Relaxed structures: BiFeO3

In BiFeO3, one Bi atom in 8 was replaced by Be, K or Er. All runs used one cell of 40 atoms, in which the atoms and the lattice relaxed.

BiFeO3 (R3c), spin-polarized, relaxed in r2SCAN (our DFT code):
{"group": "R3c", "cell": {"a": 5.578, "c": 13.867}, "sites": [["Bi", "6a", 0, 0, 0.4997], ["Fe", "6a", 0, 0, 0.2215], ["O", "18b", 0.109, 0.3512, 0.2849]]}

BiFeO3 (R3c), spin-polarized, relaxed in MS0 (VASP):
{"group": "R3c", "cell": {"a": 5.576, "c": 13.891}, "sites": [["Bi", "6a", 0, 0, 0.0011], ["Fe", "6a", 0, 0, 0.279], ["O", "18b", 0.0172, 0.4373, 0.048]]}

Be substituting for Bi in BiFeO3 (R3c), 1 in 8, spin-polarized, relaxed in r2SCAN (our DFT code):
{"group": "R3", "cell": {"a": 11.056, "c": 13.95}, "sites": [["Be", "3a", 0, 0, 0.0745], ["Bi", "3a", 0, 0, 0.4976], ["Bi", "9b", 0.0001, 0.499, 0.9982], ["Bi", "9b", 0.0015, 0.5007, 0.4966], ["Fe", "3a", 0, 0, 0.2338], ["Fe", "3a", 0, 0, 0.7183], ["Fe", "9b", 0.0106, 0.5054, 0.7177], ["Fe", "9b", 0.1678, 0.8302, 0.5531], ["O", "9b", 0.006, 0.2852, 0.9506], ["O", "9b", 0.0062, 0.2242, 0.4515], ["O", "9b", 0.01, 0.7202, 0.4483], ["O", "9b", 0.0106, 0.781, 0.9456], ["O", "9b", 0.0443, 0.8861, 0.6153], ["O", "9b", 0.0494, 0.1495, 0.1163], ["O", "9b", 0.1754, 0.1146, 0.2865], ["O", "9b", 0.1755, 0.0523, 0.781]]}

Be substituting for Bi in BiFeO3 (R3c), 1 in 8, spin-polarized, relaxed in PBEsol (our DFT code):
{"group": "R3", "cell": {"a": 10.982, "c": 13.707}, "sites": [["Be", "3a", 0, 0, 0.0727], ["Bi", "3a", 0, 0, 0.4937], ["Bi", "9b", 0.0002, 0.4988, 0.9947], ["Bi", "9b", 0.0025, 0.5009, 0.4929], ["Fe", "3a", 0, 0, 0.2336], ["Fe", "3a", 0, 0, 0.7195], ["Fe", "9b", 0.0102, 0.5058, 0.7176], ["Fe", "9b", 0.1671, 0.8289, 0.5549], ["O", "9b", 0.0052, 0.2211, 0.4512], ["O", "9b", 0.0052, 0.2875, 0.9512], ["O", "9b", 0.0089, 0.7182, 0.4503], ["O", "9b", 0.0112, 0.7856, 0.9477], ["O", "9b", 0.0438, 0.885, 0.6166], ["O", "9b", 0.0444, 0.1495, 0.1165], ["O", "9b", 0.1753, 0.1178, 0.2863], ["O", "9b", 0.1757, 0.0522, 0.7823]]}

Be substituting for Bi in BiFeO3 (R3c), 1 in 8, spin-polarized, relaxed in MS0 (VASP):
{"group": "R3", "cell": {"a": 11.068, "c": 13.989}, "sites": [["Be", "3a", 0, 0, 0.0707], ["Bi", "3a", 0, 0, 0.4972], ["Bi", "9b", 0.001, 0.4995, 0.9992], ["Bi", "9b", 0.0059, 0.5037, 0.4965], ["Fe", "3a", 0, 0, 0.2267], ["Fe", "3a", 0, 0, 0.7177], ["Fe", "9b", 0.0127, 0.506, 0.7174], ["Fe", "9b", 0.1673, 0.831, 0.5545], ["O", "9b", 0.0046, 0.2201, 0.4497], ["O", "9b", 0.007, 0.718, 0.4491], ["O", "9b", 0.009, 0.2901, 0.9513], ["O", "9b", 0.013, 0.783, 0.9481], ["O", "9b", 0.0418, 0.146, 0.1152], ["O", "9b", 0.0457, 0.887, 0.6172], ["O", "9b", 0.1676, 0.1162, 0.283], ["O", "9b", 0.1754, 0.0526, 0.7835]]}

K substituting for Bi in BiFeO3 (R3c), 1 in 8, spin-polarized, relaxed in r2SCAN (our DFT code):
{"group": "R3", "cell": {"a": 11.086, "c": 13.877}, "sites": [["Bi", "3a", 0, 0, 0.4985], ["Bi", "9b", 0.0051, 0.5064, 0.0005], ["Bi", "9b", 0.1651, 0.3335, 0.8338], ["Fe", "3a", 0, 0, 0.2073], ["Fe", "3a", 0, 0, 0.7205], ["Fe", "9b", 0.0002, 0.5016, 0.2231], ["Fe", "9b", 0.0154, 0.5052, 0.7257], ["K", "3a", 0, 0, 0.9654], ["O", "9b", 0.0051, 0.7265, 0.4511], ["O", "9b", 0.007, 0.2228, 0.4505], ["O", "9b", 0.0114, 0.2846, 0.9533], ["O", "9b", 0.0139, 0.7684, 0.953], ["O", "9b", 0.0407, 0.1557, 0.1292], ["O", "9b", 0.0489, 0.8915, 0.6191], ["O", "9b", 0.1564, 0.1095, 0.2775], ["O", "9b", 0.1759, 0.0602, 0.788]]}

K substituting for Bi in BiFeO3 (R3c), 1 in 8, spin-polarized, relaxed in PBEsol (our DFT code):
{"group": "R3", "cell": {"a": 11.001, "c": 13.652}, "sites": [["Bi", "3a", 0, 0, 0.4944], ["Bi", "9b", 0.0007, 0.5016, 0.4966], ["Bi", "9b", 0.0062, 0.5079, 0.9961], ["Fe", "3a", 0, 0, 0.2068], ["Fe", "3a", 0, 0, 0.7218], ["Fe", "9b", 0.0145, 0.504, 0.7253], ["Fe", "9b", 0.1666, 0.3334, 0.5579], ["K", "3a", 0, 0, 0.9652], ["O", "9b", 0.0027, 0.7221, 0.4521], ["O", "9b", 0.0073, 0.2199, 0.4521], ["O", "9b", 0.0115, 0.2874, 0.9552], ["O", "9b", 0.0123, 0.769, 0.9541], ["O", "9b", 0.0377, 0.1562, 0.1287], ["O", "9b", 0.046, 0.8883, 0.6201], ["O", "9b", 0.1584, 0.113, 0.2788], ["O", "9b", 0.1761, 0.0583, 0.7891]]}

K substituting for Bi in BiFeO3 (R3c), 1 in 8, spin-polarized, relaxed in MS0 (VASP):
{"group": "R3", "cell": {"a": 11.089, "c": 13.908}, "sites": [["Bi", "3a", 0, 0, 0.4978], ["Bi", "9b", 0, 0.4992, 0.5001], ["Bi", "9b", 0.005, 0.5061, 0.9998], ["Fe", "3a", 0, 0, 0.2075], ["Fe", "3a", 0, 0, 0.7201], ["Fe", "9b", 0.0007, 0.502, 0.2224], ["Fe", "9b", 0.016, 0.5053, 0.7251], ["K", "3a", 0, 0, 0.9654], ["O", "9b", 0.0047, 0.723, 0.4515], ["O", "9b", 0.0065, 0.2198, 0.451], ["O", "9b", 0.0107, 0.2867, 0.954], ["O", "9b", 0.0133, 0.7699, 0.9535], ["O", "9b", 0.0385, 0.1557, 0.1289], ["O", "9b", 0.0456, 0.8883, 0.6196], ["O", "9b", 0.1563, 0.1122, 0.2777], ["O", "9b", 0.1759, 0.057, 0.7883]]}
